Relaxed structures: CoPd

A uniaxial stress strained CoPd along [001]. Positive strain is tensile. The atoms and the rest of the lattice relaxed, so that the only stress is the imposed one.

CoPd (Cmmm), -2% uniaxial strain along [001], spin-polarized, relaxed in PBEsol (VASP):
{"group": "Cmmm", "cell": {"a": 5.283, "b": 10.61, "c": 3.599}, "sites": [["Co", "4f", 0.25, 0.25, 0.5], ["Co", "4i", 0, 0.3711, 0], ["Pd", "4h", 0.2414, 0.5, 0.5], ["Pd", "4i", 0, 0.1359, 0]]}

CoPd (Cmmm), -1% uniaxial strain along [001], spin-polarized, relaxed in PBEsol (VASP):
{"group": "Cmmm", "cell": {"a": 5.264, "b": 10.559, "c": 3.636}, "sites": [["Co", "4f", 0.25, 0.25, 0.5], ["Co", "4i", 0, 0.3722, 0], ["Pd", "4h", 0.242, 0.5, 0.5], ["Pd", "4i", 0, 0.1361, 0]]}

CoPd (Cmmm), +1% uniaxial strain along [001], spin-polarized, relaxed in PBEsol (VASP):
{"group": "Cmmm", "cell": {"a": 5.228, "b": 10.467, "c": 3.71}, "sites": [["Co", "4f", 0.25, 0.25, 0.5], ["Co", "4i", 0, 0.3744, 0], ["Pd", "4h", 0.2431, 0.5, 0.5], ["Pd", "4i", 0, 0.1364, 0]]}

CoPd (Cmmm), +2% uniaxial strain along [001], spin-polarized, relaxed in PBEsol (VASP):
{"group": "Cmmm", "cell": {"a": 5.211, "b": 10.424, "c": 3.746}, "sites": [["Co", "4f", 0.25, 0.25, 0.5], ["Co", "4i", 0, 0.3754, 0], ["Pd", "4h", 0.2436, 0.5, 0.5], ["Pd", "4i", 0, 0.1365, 0]]}

CoPd (Cmmm), +2% uniaxial strain along [001], other dimensions held, spin-polarized, relaxed in PBEsol (VASP):
{"group": "Cmmm", "cell": {"a": 5.245, "b": 10.512, "c": 3.746}, "sites": [["Co", "4f", 0.25, 0.25, 0.5], ["Co", "4i", 0, 0.3748, 0], ["Pd", "4h", 0.2433, 0.5, 0.5], ["Pd", "4i", 0, 0.1365, 0]]}
